Computed properties of HfZrS3Te (P3m1)

The starting structure is that of HfS2 (P-3m1), with 1/2 of the Hf replaced by Zr and 1/4 of the S replaced by Te in one ordered arrangement.

PBE+D3(BJ): plane-wave DFT (VASP), gave the structure

Computing times, on virtual CPUs of a shared server
Method | k-points | One run
PBE+D3(BJ) (VASP) | 11×11×3 | not given
SCAN (GPAW) | 11×11×3 | 5.3 min on 6 CPUs
One run is the wall time to compute the 6-atom cell from scratch, at fixed geometry with those k-points, plus any analysis of its bands, orbitals and charges, which differs between methods.

The density of states is a broadened average over interpolated bands, and can be 20% or more from the value at the Fermi level itself. The formation energy's elemental references include the S8 molecule.

data_HfZrS3Te
_symmetry_space_group_name_H-M 'P3m1'
_symmetry_Int_Tables_number 156
_cell_length_a 3.658
_cell_length_b 3.658
_cell_length_c 12.065
_cell_angle_alpha 90
_cell_angle_beta 90
_cell_angle_gamma 120
loop_
_atom_site_label
_atom_site_fract_x
_atom_site_fract_y
_atom_site_fract_z
S1 0.6667 0.3333 0.6265
S2 0.3333 0.6667 0.8607
S3 0.3333 0.6667 0.3893
Zr1 0 0 0.975
Te1 0.6667 0.3333 0.1402
Hf1 0 0 0.5084

Method | Formation energy (eV/atom) | Bulk modulus (GPa) | Density of states within 0.4 eV of E_F (states/eV per atom) | Shear modulus (GPa)
PBE+D3(BJ) | −1.473 | 35 | 0.21 | 24

At 0 K, PBE+D3(BJ) finds no imaginary vibration at the zone centre.